Computed properties of In3Ga4N4As3 (R3m)

In3Ga4N4As3 was modelled from In3Ga4P4As3 (R3m; itself made from GaP by substitution) by replacing P by N.

We optimised the atoms and lattice with plane-wave r2SCAN in VASP, keeping the symmetry. For comparison we relaxed it with PBEsol (VASP) and the machine-learned potential SevenNet-l3i5.

Computing times, on virtual CPUs of a shared Intel Xeon server
Method | k-points | One run
r2SCAN (VASP) | 9×9×9 | 4.6 min on 16 CPUs
PBEsol (VASP) | 9×9×9 | 3.1 min on 16 CPUs
SevenNet-l3i5 | n/a | under 1 s on 1 CPU
One run is the wall time to compute the 14-atom cell from scratch, at fixed geometry with those k-points, plus any analysis of its bands, orbitals and charges, which differs between methods.

The density of states is a broadened average over interpolated bands, and can be 20% or more from the value at the Fermi level itself.

Property | r2SCAN | PBEsol | SevenNet-l3i5
Formation energy (eV/atom) | −0.101 | −0.016 | 0.004
Volume per atom (Å³) | 17.87 | 17.72 | 18.24
Bulk modulus (GPa) | n/a | n/a | 84
Density of states within 0.4 eV of E_F (states/eV per atom) | 0.09 | 0.13 | n/a

It has no band gap in r2SCAN.

At 0 K, SevenNet-l3i5 finds no imaginary vibration in a supercell of 56 atoms.

The crystal is trigonal (R3m). Its primitive cell in fractional coordinates:
a, b, c = 3.67, 3.67, 21.553 Å; α, β, γ = 94.88°, 94.88°, 60°
N 0.2496 0.2496 0.7489
N 0.5449 0.5449 0.6348
N 0.3863 0.3863 0.159
N 0.6753 0.6753 0.0258
Ga 0.0004 0.0004 0.0012
Ga 0.28 0.28 0.84
Ga 0.5751 0.5751 0.7252
Ga 0.1449 0.1449 0.4347
As 0.9625 0.9625 0.8875
As 0.827 0.827 0.481
As 0.1074 0.1074 0.3221
In 0.8683 0.8683 0.6048
In 0.4195 0.4195 0.2585
In 0.7089 0.7089 0.1268